Relaxed structures: Y3Ga2SnGe

In Y3Ga2SnGe, every Sn atom was replaced by Si or Pb. Each began in the structure of Y3Ga2SnGe, and the atoms and the lattice relaxed within its symmetry.

Y3Ga2SnGe (Cm), relaxed in r2SCAN+SOC (our DFT code):
{"group": "Cm", "cell": {"a": 10.966, "b": 4.265, "c": 7.637, "beta": 113.43}, "sites": [["Ga", "2a", 0.2043, 0.5, 0.9242], ["Ga", "2a", 0.3064, 0, 0.0741], ["Ge", "2a", 0.0366, 0.5, 0.3319], ["Sn", "2a", 0.4579, 0, 0.6693], ["Y", "2a", 0.0096, 0, 0.0207], ["Y", "2a", 0.1686, 0, 0.6238], ["Y", "2a", 0.3167, 0.5, 0.356]]}

Y3Ga2SnGe (Cm), relaxed in LDA (SIESTA):
{"group": "Cm", "cell": {"a": 10.735, "b": 4.209, "c": 7.377, "beta": 112.06}, "sites": [["Ga", "2a", 0.2059, 0.5, 0.9208], ["Ga", "2a", 0.3058, 0, 0.0745], ["Ge", "2a", 0.0378, 0.5, 0.3312], ["Sn", "2a", 0.4559, 0, 0.6724], ["Y", "2a", 0.0102, 0, 0.0209], ["Y", "2a", 0.1664, 0, 0.6212], ["Y", "2a", 0.3179, 0.5, 0.3591]]}

Y3Ga2SiGe (Cm), relaxed in PBEsol (our DFT code):
{"group": "Cm", "cell": {"a": 10.537, "b": 4.205, "c": 7.23, "beta": 112.31}, "sites": [["Ga", "2a", 0.1894, 0.5, 0.9283], ["Ga", "2a", 0.3076, 0, 0.0716], ["Ge", "2a", 0.037, 0.5, 0.3436], ["Si", "2a", 0.4656, 0, 0.6585], ["Y", "2a", 0.1776, 0, 0.629], ["Y", "2a", 0.3254, 0.5, 0.3745], ["Y", "2a", 0.4974, 0.5, 0.9945]]}

Y3Ga2SiGe (Cm), relaxed in r2SCAN+SOC (our DFT code):
{"group": "Cm", "cell": {"a": 10.654, "b": 4.235, "c": 7.384, "beta": 113.31}, "sites": [["Ga", "2a", 0.1895, 0.5, 0.9282], ["Ga", "2a", 0.3076, 0, 0.0712], ["Ge", "2a", 0.0357, 0.5, 0.3458], ["Si", "2a", 0.4668, 0, 0.657], ["Y", "2a", 0.1789, 0, 0.6309], ["Y", "2a", 0.3239, 0.5, 0.3723], ["Y", "2a", 0.4976, 0.5, 0.9946]]}

Y3Ga2SiGe (Cm), relaxed in HSE06 (our DFT code):
{"group": "Cm", "cell": {"a": 10.644, "b": 4.255, "c": 7.337, "beta": 112.91}, "sites": [["Ga", "2a", 0.1891, 0.5, 0.9292], ["Ga", "2a", 0.3081, 0, 0.0707], ["Ge", "2a", 0.0362, 0.5, 0.3467], ["Si", "2a", 0.4663, 0, 0.6558], ["Y", "2a", 0.1779, 0, 0.63], ["Y", "2a", 0.3253, 0.5, 0.374], ["Y", "2a", 0.4972, 0.5, 0.9937]]}

Y3Ga2SiGe (Cm), relaxed in LDA (SIESTA):
{"group": "Cm", "cell": {"a": 10.449, "b": 4.166, "c": 7.174, "beta": 112.25}, "sites": [["Ga", "2a", 0.1893, 0.5, 0.9282], ["Ga", "2a", 0.3076, 0, 0.0714], ["Ge", "2a", 0.0381, 0.5, 0.3433], ["Si", "2a", 0.4645, 0, 0.6591], ["Y", "2a", 0.1777, 0, 0.629], ["Y", "2a", 0.3254, 0.5, 0.3742], ["Y", "2a", 0.4975, 0.5, 0.9948]]}

Y3Ga2PbGe (Cm), relaxed in PBEsol (our DFT code):
{"group": "Cm", "cell": {"a": 10.906, "b": 4.244, "c": 7.53, "beta": 112.28}, "sites": [["Ga", "2a", 0.209, 0.5, 0.9187], ["Ga", "2a", 0.3068, 0, 0.0737], ["Ge", "2a", 0.0373, 0.5, 0.3294], ["Pb", "2a", 0.4522, 0, 0.6761], ["Y", "2a", 0.015, 0, 0.0297], ["Y", "2a", 0.1633, 0, 0.619], ["Y", "2a", 0.3164, 0.5, 0.3533]]}

Y3Ga2PbGe (Cm), relaxed in r2SCAN+SOC (our DFT code):
{"group": "Cm", "cell": {"a": 11.079, "b": 4.237, "c": 7.805, "beta": 114.41}, "sites": [["Ga", "2a", 0.2117, 0.5, 0.9162], ["Ga", "2a", 0.3031, 0, 0.0793], ["Ge", "2a", 0.0387, 0.5, 0.3241], ["Pb", "2a", 0.4529, 0, 0.6792], ["Y", "2a", 0.0128, 0, 0.0288], ["Y", "2a", 0.1639, 0, 0.6203], ["Y", "2a", 0.3169, 0.5, 0.3521]]}

Y3Ga2PbGe (Cm), relaxed in HSE06 (our DFT code):
{"group": "Cm", "cell": {"a": 11.035, "b": 4.287, "c": 7.655, "beta": 113.03}, "sites": [["Ga", "2a", 0.2091, 0.5, 0.9181], ["Ga", "2a", 0.3057, 0, 0.0749], ["Ge", "2a", 0.0365, 0.5, 0.3292], ["Pb", "2a", 0.4535, 0, 0.6759], ["Y", "2a", 0.0146, 0, 0.0296], ["Y", "2a", 0.164, 0, 0.619], ["Y", "2a", 0.3166, 0.5, 0.3532]]}

Y3Ga2PbGe (Cm), relaxed in LDA (SIESTA):
{"group": "Cm", "cell": {"a": 10.822, "b": 4.212, "c": 7.453, "beta": 112.22}, "sites": [["Ga", "2a", 0.2128, 0.5, 0.9141], ["Ga", "2a", 0.3035, 0, 0.0774], ["Ge", "2a", 0.038, 0.5, 0.3272], ["Pb", "2a", 0.452, 0, 0.6794], ["Y", "2a", 0.0142, 0, 0.0292], ["Y", "2a", 0.1624, 0, 0.6176], ["Y", "2a", 0.317, 0.5, 0.3552]]}
